Crystal record: Au7Pd3Sn2Bi3 (P3m1)

Au7Pd3Sn2Bi3 was derived from Au7In3Sn2Bi3 (P3m1; itself made from Au3In2 by substitution) by replacing In by Pd.

Method
PBE: plane-wave DFT (GPAW), gave the structure
PET-OMAD-S: machine-learned potential, relaxed for itself

Computing times, on virtual CPUs of a shared server
Method | k-points | One run
PBE (GPAW) | 8×8×2 | 3.4 min on 8 CPUs
r2SCAN (VASP) | 8×8×2 | not given
PET-OMAD-S | n/a | under 1 s on 1 CPU
One run is the wall time to compute the 15-atom cell from scratch, at fixed geometry with those k-points, plus any analysis of its bands, orbitals and charges, which differs between methods.

An atom moved by 1.5 Å as the cell relaxed, so its bonds may not be those that it was built with. A machine-learned potential finds that this structure, once disturbed, distorts and gains at least 13 meV per atom. The density of states is a broadened average over interpolated bands, and can be 20% or more from the value at the Fermi level itself.

Structure
The crystal is trigonal, P3m1 (No. 156), with a = 4.610 Å, c = 18.431 Å. Its sites are Pd 1c (2/3, 1/3, 0.4721), 1c (2/3, 1/3, 0.7866), 1b (1/3, 2/3, 0.8508); Sn 1b (1/3, 2/3, 0.0011), 1a (0, 0, 0.7483); Au 1c (2/3, 1/3, 0.3121), 1a (0, 0, 0.8991), 1c (2/3, 1/3, 0.6269), 1b (1/3, 2/3, 0.3723), 1a (0, 0, 0.4144), 1c (2/3, 1/3, 0.9478), 1b (1/3, 2/3, 0.6955); Bi 1c (2/3, 1/3, 0.1203), 1b (1/3, 2/3, 0.2174), 1b (1/3, 2/3, 0.5353).

Properties
Property | PBE | PET-OMAD-S
Formation energy (eV/atom) | −0.091 | −0.082
Volume per atom (Å³) | 22.62 | 21.23
Density of states within 0.4 eV of E_F (states/eV per atom) | 0.40 | n/a

It has no band gap in PBE.

Stability
At 0 K, PET-OMAD-S finds almost no stiffness against one strain.